Relaxed structures: Ni4GeSi

In Ni4GeSi, every Ni atom was replaced by Co, Pd or Pt. Each began in the structure of Ni4GeSi, and the atoms and the lattice relaxed within its symmetry.

Pd4GeSi (P-6m2), unstable to distortion according to a learned potential, relaxed in PBE:
{"group": "P-6m2", "cell": {"a": 4.252, "c": 5.703}, "sites": [["Ge", "1d", "1/3", "2/3", 0.5], ["Pd", "1b", 0, 0, 0.5], ["Pd", "1c", "1/3", "2/3", 0], ["Pd", "2i", "2/3", "1/3", 0.2461], ["Si", "1a", 0, 0, 0]]}

Pd4GeSi (P-6m2), held on the lattice of Ni4GeSi, relaxed in PBE:
{"group": "P-6m2", "cell": {"a": 3.97, "c": 5.049}, "sites": [["Ge", "1d", "1/3", "2/3", 0.5], ["Pd", "1b", 0, 0, 0.5], ["Pd", "1c", "1/3", "2/3", 0], ["Pd", "2i", "2/3", "1/3", 0.2479], ["Si", "1a", 0, 0, 0]]}
